Relaxed structures: CuInI4

In CuInI4, every I atom was replaced by Cl or Br. Each began in the structure of CuInI4, and the atoms and the lattice relaxed within its symmetry.

CuInI4 (P2/m), unstable to distortion according to a learned potential, relaxed in PBE+D3(BJ):
{"group": "P2/m", "cell": {"a": 6.646, "b": 4.121, "c": 7.09, "beta": 90.38}, "sites": [["Cu", "1f", 0, 0.5, 0.5], ["I", "2m", 0.2401, 0, 0.6606], ["I", "2n", 0.2617, 0.5, 0.1772], ["In", "1a", 0, 0, 0]]}
